Crystal record: SnGeSb2Se5 (R3m)

SnGeSb2Se5 was modelled from SnGeSb2Te5 (R3m; itself made from Ge2Bi2Te5 by substitution) by replacing Te by Se.

We optimised the atoms and lattice with plane-wave rev-vdW-DF2 in VASP, keeping the symmetry.

Computing times, on virtual CPUs of a shared server
Method | k-points | One run
rev-vdW-DF2 (VASP) | 10×10×10 | 3.7 min on 16 CPUs
r2SCAN+rVV10 (VASP) | 10×10×10 | 7.5 min on 12 CPUs
One run is the wall time to compute the 9-atom cell from scratch, at fixed geometry with those k-points, plus any analysis of its bands, orbitals and charges, which differs between methods.

The density of states is a broadened average over interpolated bands, and can be 20% or more from the value at the Fermi level itself. The orbitals' densities at the program's own Fermi level add up to more than the rev-vdW-DF2 density of states. Two such values in three are over 10% too low, and some by half.

The crystal is trigonal (R3m). Its primitive cell in POSCAR format:
SnGeSb2Se5
1.0
4.0448 0 0
-2.0224 -3.5029 0
0 2.3353 -17.041
Ge Sn Sb Se
1 1 2 5
Direct
0.4952 0.9905 0.4857
0.0897 0.1794 0.2691
0.9007 0.8014 0.7021
0.3078 0.6156 0.9235
0.603 0.2061 0.8091
0.8029 0.6057 0.4086
0.2023 0.4046 0.6068
0.0047 0.0094 0.0141
0.3937 0.7873 0.181

Formation energy (eV/atom): rev-vdW-DF2 gives −0.285
Volume per atom (Å³): rev-vdW-DF2 gives 26.83
Density of states at E_F (states/eV per atom): rev-vdW-DF2 gives 0.11

It has no band gap in rev-vdW-DF2, and the states at the Fermi level are mainly Se p and Sb p.